Relaxed structures: Mo2Se3Te

A uniaxial stress strained Mo2Se3Te along [11-20]. Positive strain is tensile. The atoms and the rest of the lattice relaxed, so that the only stress is the imposed one.

Mo2Se3Te (P3m1), -0.5% uniaxial strain along [11-20], relaxed in PBE+D3(BJ):
{"group": "Cm", "cell": {"a": 5.775, "b": 3.314, "c": 12.98, "beta": 90.0}, "sites": [["Mo", "2a", 0.3334, 0, 0.2608], ["Mo", "2a", 0.4999, 0.5, 0.746], ["Se", "2a", 0.0006, 0, 0.3872], ["Se", "2a", 0.3328, 0, 0.6182], ["Se", "2a", 0.3328, 0, 0.8736], ["Te", "2a", 0.0005, 0, 0.1142]]}

Mo2Se3Te (P3m1), -1% uniaxial strain along [11-20], relaxed in PBE+D3(BJ):
{"group": "Cm", "cell": {"a": 5.781, "b": 3.298, "c": 12.991, "beta": 90.01}, "sites": [["Mo", "2a", 0.3335, 0, 0.2608], ["Mo", "2a", 0.4998, 0.5, 0.746], ["Se", "2a", 0.0011, 0, 0.3873], ["Se", "2a", 0.3323, 0, 0.6181], ["Se", "2a", 0.3324, 0, 0.8737], ["Te", "2a", 0.001, 0, 0.1141]]}

Mo2Se3Te (P3m1), -1.5% uniaxial strain along [11-20], relaxed in PBE+D3(BJ):
{"group": "Cm", "cell": {"a": 5.786, "b": 3.281, "c": 13.002, "beta": 90.01}, "sites": [["Mo", "2a", 0.3335, 0, 0.2608], ["Mo", "2a", 0.4997, 0.5, 0.746], ["Se", "2a", 0.0016, 0, 0.3873], ["Se", "2a", 0.3318, 0, 0.618], ["Se", "2a", 0.3319, 0, 0.8738], ["Te", "2a", 0.0015, 0, 0.1141]]}

Mo2Se3Te (P3m1), -1.5% uniaxial strain along [11-20], other dimensions held, relaxed in PBE+D3(BJ):
{"group": "Cm", "cell": {"a": 5.769, "b": 3.281, "c": 12.969, "beta": 90.0}, "sites": [["Mo", "2a", 0.3335, 0, 0.7392], ["Mo", "2a", 0.4997, 0.5, 0.254], ["Se", "2a", 0.0014, 0, 0.6122], ["Se", "2a", 0.3321, 0, 0.1259], ["Se", "2a", 0.3321, 0, 0.3824], ["Te", "2a", 0.0013, 0, 0.8864]]}
